Relaxed structures from a DFT study of Sn on Sb's site in GaSb (F-43m)

They can include metastable forms and reference structures, such as a clean host or a free molecule. Learned potentials proposed many of the starting structures, and made any amorphous part.

A periodic cell (Ga27Sb26Sn, charge -1), relaxed in r2SCAN+rVV10:
54
Lattice="9.157 0 -9.157 0 9.157 -9.157 9.157 9.157 0" pbc="T T T"
Ga 9.205 9.194 -18.267
Ga 12.181 12.174 -18.287
Ga 15.267 15.268 -18.298
Sn 10.686 10.705 -16.785
Sb 13.73 13.733 -16.81
Sb 16.795 16.799 -16.802
Ga 9.152 6.121 -15.254
Ga 6.114 9.152 -15.257
Ga 12.167 9.193 -15.306
Ga 9.178 12.171 -15.291
Ga 15.244 12.212 -15.261
Ga 12.209 15.247 -15.266
Sb 10.699 7.643 -13.739
Sb 7.629 10.697 -13.732
Sb 13.725 10.661 -13.749
Sb 10.663 13.729 -13.749
Sb 16.79 13.727 -13.737
Sb 13.731 16.781 -13.74
Ga 9.155 3.054 -12.19
Ga 12.197 6.112 -12.211
Ga 3.058 9.152 -12.199
Ga 9.155 9.156 -12.218
Ga 15.265 9.182 -12.21
Ga 12.214 12.214 -12.232
Ga 9.178 15.265 -12.21
Ga 15.263 15.257 -12.21
Sb 10.705 4.577 -10.677
Sb 7.636 7.627 -10.68
Sb 13.746 7.632 -10.689
Sb 4.58 10.699 -10.684
Sb 10.685 10.689 -10.691
Sb 16.802 10.66 -10.67
Sb 7.631 13.747 -10.685
Sb 13.735 13.728 -10.683
Sb 10.668 16.798 -10.678
Ga 6.125 3.055 -9.16
Ga 3.06 6.12 -9.164
Ga 9.161 6.092 -9.157
Ga 6.097 9.155 -9.162
Ga 12.216 9.161 -9.162
Ga 9.159 12.216 -9.158
Sb 7.639 4.578 -7.613
Sb 4.577 7.641 -7.617
Sb 10.685 7.633 -7.633
Sb 7.627 10.687 -7.633
Sb 13.744 10.687 -7.629
Sb 10.684 13.749 -7.631
Ga 3.053 3.058 -6.104
Ga 6.106 6.112 -6.12
Ga 9.155 9.159 -6.102
Sb 4.581 4.59 -4.578
Sb 7.629 7.63 -4.571
Sb 10.685 10.686 -4.571
Ga 6.105 3.052 -3.052

A periodic cell (Ga64Sb63Sn, charge -1), relaxed in r2SCAN+rVV10:
128
Lattice="-12.2093 0 12.2093 0 12.2093 12.2093 -12.2093 12.2093 0" pbc="T T T"
Ga -12.213 9.17 3.057
Ga -15.249 12.206 3.056
Sb -4.579 4.575 4.576
Sb -7.634 7.63 4.576
Sb -10.669 10.685 4.576
Sb -13.733 13.748 4.576
Ga -6.105 -0.001 6.105
Ga -6.108 6.102 6.102
Ga -15.263 9.156 6.106
Ga -9.167 9.158 6.104
Ga -12.213 12.207 6.093
Ga -15.262 15.253 6.104
Sb -7.633 4.575 7.63
Sb -10.683 7.629 7.63
Sb -4.579 7.631 7.63
Sb -13.736 10.683 7.63
Sb -7.634 10.685 7.632
Sb -16.788 13.736 7.63
Sb -10.682 13.735 7.619
Sb -13.734 16.785 7.631
Ga -12.213 3.053 9.174
Ga -15.262 6.105 9.157
Ga -9.165 6.105 9.157
Ga -18.313 9.156 9.156
Ga -12.212 9.156 9.157
Ga -6.106 9.161 9.159
Ga -21.364 12.206 9.171
Ga -15.263 12.208 9.156
Ga -9.162 12.213 9.154
Ga -18.314 15.253 9.157
Ga -12.206 15.257 9.153
Ga -15.259 18.313 9.159
Sb -10.665 4.575 10.684
Sb -13.734 7.628 10.684
Sb -7.633 7.634 10.684
Sb -16.788 10.683 10.683
Sb -10.683 10.683 10.684
Sb -4.581 10.686 10.688
Sb -19.843 13.75 10.685
Sb -13.735 13.736 10.683
Sb -7.632 13.735 10.683
Sb -16.786 16.785 10.684
Sb -10.684 16.786 10.682
Sb -13.732 19.838 10.686
Ga -15.246 3.054 12.205
Ga -12.211 6.089 12.206
Ga -21.362 9.171 12.206
Ga -15.262 9.155 12.207
Ga -9.162 9.154 12.213
Ga -24.383 12.24 12.246
Ga -18.326 12.206 12.206
Ga -12.21 12.21 12.209
Ga -6.105 12.214 12.215
Ga -21.396 15.231 12.241
Ga -15.265 15.257 12.213
Ga -9.157 15.262 12.209
Ga -18.314 18.314 12.214
Ga -12.205 18.316 12.214
Ga -6.105 18.313 12.208
Ga -15.261 21.367 12.217
Sb -16.788 7.629 13.735
Sb -10.683 7.62 13.735
Sb -13.734 10.683 13.735
Sb -7.632 10.682 13.736
Sn -22.89 13.738 13.737
Sb -16.799 13.734 13.736
Sb -10.683 13.735 13.735
Sb -4.567 13.735 13.734
Sb -19.841 16.786 13.718
Sb -13.736 16.787 13.734
Sb -7.632 16.786 13.736
Sb -16.788 19.838 13.733
Sb -10.683 19.85 13.735
Sb -13.733 22.894 13.721
Sb -13.733 4.575 13.751
Sb -19.842 10.686 13.75
Ga -21.398 12.24 15.231
Ga -24.39 15.229 15.231
Ga -15.262 6.104 15.254
Ga -18.315 9.158 15.252
Ga -12.205 9.154 15.258
Ga -15.264 12.213 15.257
Ga -9.157 12.209 15.262
Ga -18.329 15.264 15.264
Ga -12.21 15.261 15.261
Ga -6.102 15.257 15.257
Ga -21.366 18.298 15.262
Ga -15.263 18.314 15.264
Ga -9.162 18.316 15.257
Ga -18.314 21.364 15.264
Sb -13.735 7.633 16.785
Sb -16.787 10.685 16.784
Sb -10.682 10.682 16.787
Sb -19.84 13.717 16.785
Sb -13.735 13.735 16.787
Sb -7.632 13.736 16.786
Sb -22.911 16.784 16.784
Sb -16.79 16.787 16.787
Sb -10.682 16.786 16.787
Sb -19.842 19.838 16.785
Sb -13.736 19.84 16.788
Sb -16.788 22.892 16.789
Ga -15.26 9.161 18.312
Ga -18.314 12.216 18.315
Ga -12.203 12.214 18.315
Ga -21.364 15.264 18.297
Ga -15.263 15.264 18.314
Ga -9.162 15.257 18.317
Ga -24.413 18.314 18.313
Ga -18.315 18.314 18.314
Ga -12.211 18.313 18.314
Ga -21.364 21.364 18.315
Sb -13.731 10.686 19.837
Sb -16.787 13.735 19.84
Sb -19.841 16.786 19.838
Sb -13.734 16.786 19.842
Sb -22.895 19.838 19.839
Sb -16.789 19.838 19.84
Sb -19.84 22.892 19.84
Sb -10.683 13.735 19.852
Ga -15.262 12.215 21.367
Ga -18.314 15.264 21.365
Ga -21.365 18.314 21.365
Ga -24.412 21.366 21.367
Sb -13.732 13.713 22.896
Sb -16.787 16.787 22.893
Sb -19.84 19.84 22.892
Sb -22.908 22.894 22.895

A periodic cell (Ga27Sb26Sn, charge -1), relaxed in HSE06:
54
Lattice="9.157 0 -9.157 0 9.157 -9.157 9.157 9.157 0" pbc="T T T"
Ga 9.205 9.194 -18.267
Ga 12.181 12.174 -18.287
Ga 15.267 15.268 -18.298
Sn 10.686 10.705 -16.785
Sb 13.73 13.733 -16.81
Sb 16.795 16.799 -16.802
Ga 9.152 6.121 -15.254
Ga 6.114 9.152 -15.257
Ga 12.167 9.193 -15.306
Ga 9.178 12.171 -15.291
Ga 15.244 12.212 -15.261
Ga 12.209 15.247 -15.266
Sb 10.699 7.643 -13.739
Sb 7.629 10.697 -13.732
Sb 13.725 10.661 -13.749
Sb 10.663 13.729 -13.749
Sb 16.79 13.727 -13.737
Sb 13.731 16.781 -13.74
Ga 9.155 3.054 -12.19
Ga 12.197 6.112 -12.211
Ga 3.058 9.152 -12.199
Ga 9.155 9.156 -12.218
Ga 15.265 9.182 -12.21
Ga 12.214 12.214 -12.232
Ga 9.178 15.265 -12.21
Ga 15.263 15.257 -12.21
Sb 10.705 4.577 -10.677
Sb 7.636 7.627 -10.68
Sb 13.746 7.632 -10.689
Sb 4.58 10.699 -10.684
Sb 10.685 10.689 -10.691
Sb 16.802 10.66 -10.67
Sb 7.631 13.747 -10.685
Sb 13.735 13.728 -10.683
Sb 10.668 16.798 -10.678
Ga 6.125 3.055 -9.16
Ga 3.06 6.12 -9.164
Ga 9.161 6.092 -9.157
Ga 6.097 9.155 -9.162
Ga 12.216 9.161 -9.162
Ga 9.159 12.216 -9.158
Sb 7.639 4.578 -7.613
Sb 4.577 7.641 -7.617
Sb 10.685 7.633 -7.633
Sb 7.627 10.687 -7.633
Sb 13.744 10.687 -7.629
Sb 10.684 13.749 -7.631
Ga 3.053 3.058 -6.104
Ga 6.106 6.112 -6.12
Ga 9.155 9.159 -6.102
Sb 4.581 4.59 -4.578
Sb 7.629 7.63 -4.571
Sb 10.685 10.686 -4.571
Ga 6.105 3.052 -3.052

A periodic cell (Ga27Sb26Sn, net moment 1 μB), relaxed in HSE06:
54
Lattice="9.157 0 -9.157 0 9.157 -9.157 9.157 9.157 0" pbc="T T T"
Ga 9.191 9.191 -18.283
Sn 10.685 10.682 -16.787
Sb 13.737 13.734 -16.803
Sb 16.791 16.788 -16.798
Ga 9.153 6.117 -15.255
Ga 6.109 9.158 -15.263
Ga 12.18 9.19 -15.292
Ga 15.249 12.213 -15.259
Ga 12.211 15.257 -15.263
Sb 10.695 7.63 -13.738
Sb 7.635 10.682 -13.739
Sb 13.731 10.661 -13.743
Sb 10.669 13.733 -13.737
Sb 16.788 13.726 -13.736
Sb 13.735 16.781 -13.737
Ga 9.155 3.056 -12.197
Ga 12.205 6.118 -12.211
Ga 3.053 9.157 -12.205
Ga 9.161 9.159 -12.213
Ga 15.265 9.182 -12.209
Ga 12.214 12.213 -12.226
Ga 15.263 15.259 -12.21
Sb 10.696 4.578 -10.683
Sb 7.631 7.626 -10.685
Sb 13.741 7.631 -10.687
Sb 4.577 10.681 -10.68
Sb 10.687 10.685 -10.688
Sb 16.795 10.664 -10.677
Sb 7.635 13.736 -10.681
Sb 13.736 13.726 -10.686
Sb 10.674 16.788 -10.68
Ga 6.119 3.056 -9.161
Ga 3.061 6.117 -9.163
Ga 9.158 6.104 -9.158
Ga 15.267 6.118 -9.151
Ga 6.104 9.159 -9.155
Ga 12.213 9.162 -9.159
Ga 9.163 12.213 -9.154
Ga 12.188 3.052 -9.136
Sb 7.632 4.578 -7.62
Sb 4.579 7.631 -7.621
Sb 10.685 7.628 -7.632
Sb 7.63 10.684 -7.629
Sb 13.739 10.684 -7.633
Sb 10.685 13.743 -7.631
Ga 3.051 3.057 -6.107
Ga 9.179 3.051 -6.129
Ga 6.105 6.118 -6.11
Ga 9.158 9.162 -6.104
Sb 4.578 4.579 -4.581
Sb 7.629 7.631 -4.575
Sb 10.683 10.683 -4.576
Ga 6.107 3.065 -3.051
Ga 9.166 6.118 -3.049

A periodic cell (Ga27Sb26Sn, charge -1), relaxed in DD-RSH-CAM:
54
Lattice="9.157 0 -9.157 0 9.157 -9.157 9.157 9.157 0" pbc="T T T"
Ga 9.205 9.194 -18.267
Ga 12.181 12.174 -18.287
Ga 15.267 15.268 -18.298
Sn 10.686 10.705 -16.785
Sb 13.73 13.733 -16.81
Sb 16.795 16.799 -16.802
Ga 9.152 6.121 -15.254
Ga 6.114 9.152 -15.257
Ga 12.167 9.193 -15.306
Ga 9.178 12.171 -15.291
Ga 15.244 12.212 -15.261
Ga 12.209 15.247 -15.266
Sb 10.699 7.643 -13.739
Sb 7.629 10.697 -13.732
Sb 13.725 10.661 -13.749
Sb 10.663 13.729 -13.749
Sb 16.79 13.727 -13.737
Sb 13.731 16.781 -13.74
Ga 9.155 3.054 -12.19
Ga 12.197 6.112 -12.211
Ga 3.058 9.152 -12.199
Ga 9.155 9.156 -12.218
Ga 15.265 9.182 -12.21
Ga 12.214 12.214 -12.232
Ga 9.178 15.265 -12.21
Ga 15.263 15.257 -12.21
Sb 10.705 4.577 -10.677
Sb 7.636 7.627 -10.68
Sb 13.746 7.632 -10.689
Sb 4.58 10.699 -10.684
Sb 10.685 10.689 -10.691
Sb 16.802 10.66 -10.67
Sb 7.631 13.747 -10.685
Sb 13.735 13.728 -10.683
Sb 10.668 16.798 -10.678
Ga 6.125 3.055 -9.16
Ga 3.06 6.12 -9.164
Ga 9.161 6.092 -9.157
Ga 6.097 9.155 -9.162
Ga 12.216 9.161 -9.162
Ga 9.159 12.216 -9.158
Sb 7.639 4.578 -7.613
Sb 4.577 7.641 -7.617
Sb 10.685 7.633 -7.633
Sb 7.627 10.687 -7.633
Sb 13.744 10.687 -7.629
Sb 10.684 13.749 -7.631
Ga 3.053 3.058 -6.104
Ga 6.106 6.112 -6.12
Ga 9.155 9.159 -6.102
Sb 4.581 4.59 -4.578
Sb 7.629 7.63 -4.571
Sb 10.685 10.686 -4.571
Ga 6.105 3.052 -3.052

A periodic cell (Ga27Sb26Sn, net moment 1 μB), relaxed in DD-RSH-CAM:
54
Lattice="9.157 0 -9.157 0 9.157 -9.157 9.157 9.157 0" pbc="T T T"
Ga 9.191 9.19 -18.283
Sn 10.686 10.685 -16.787
Sb 13.737 13.734 -16.803
Sb 16.791 16.788 -16.798
Ga 9.153 6.117 -15.255
Ga 6.11 9.157 -15.263
Ga 12.18 9.188 -15.292
Ga 15.249 12.212 -15.259
Ga 12.21 15.257 -15.263
Sb 10.696 7.63 -13.737
Sb 7.634 10.682 -13.738
Sb 13.731 10.66 -13.744
Sb 10.668 13.734 -13.737
Sb 16.788 13.725 -13.736
Sb 13.735 16.781 -13.737
Ga 9.155 3.056 -12.196
Ga 12.206 6.118 -12.211
Ga 3.053 9.157 -12.205
Ga 9.161 9.159 -12.213
Ga 15.264 9.182 -12.209
Ga 12.214 12.213 -12.227
Ga 15.263 15.259 -12.21
Sb 10.697 4.579 -10.684
Sb 7.632 7.626 -10.685
Sb 13.741 7.631 -10.688
Sb 4.578 10.682 -10.681
Sb 10.687 10.685 -10.688
Sb 16.796 10.663 -10.677
Sb 7.635 13.736 -10.681
Sb 13.736 13.725 -10.686
Sb 10.674 16.788 -10.681
Ga 6.119 3.056 -9.162
Ga 3.061 6.117 -9.163
Ga 9.158 6.103 -9.158
Ga 15.267 6.118 -9.151
Ga 6.104 9.159 -9.155
Ga 12.213 9.162 -9.159
Ga 9.163 12.213 -9.154
Ga 12.19 3.052 -9.138
Sb 7.631 4.579 -7.62
Sb 4.58 7.631 -7.621
Sb 10.685 7.628 -7.632
Sb 7.63 10.684 -7.629
Sb 13.739 10.684 -7.633
Sb 10.685 13.744 -7.631
Ga 3.051 3.057 -6.107
Ga 9.177 3.052 -6.127
Ga 6.105 6.118 -6.109
Ga 9.158 9.162 -6.103
Sb 4.578 4.579 -4.581
Sb 7.629 7.631 -4.574
Sb 10.683 10.684 -4.575
Ga 6.107 3.065 -3.051
Ga 9.166 6.117 -3.05
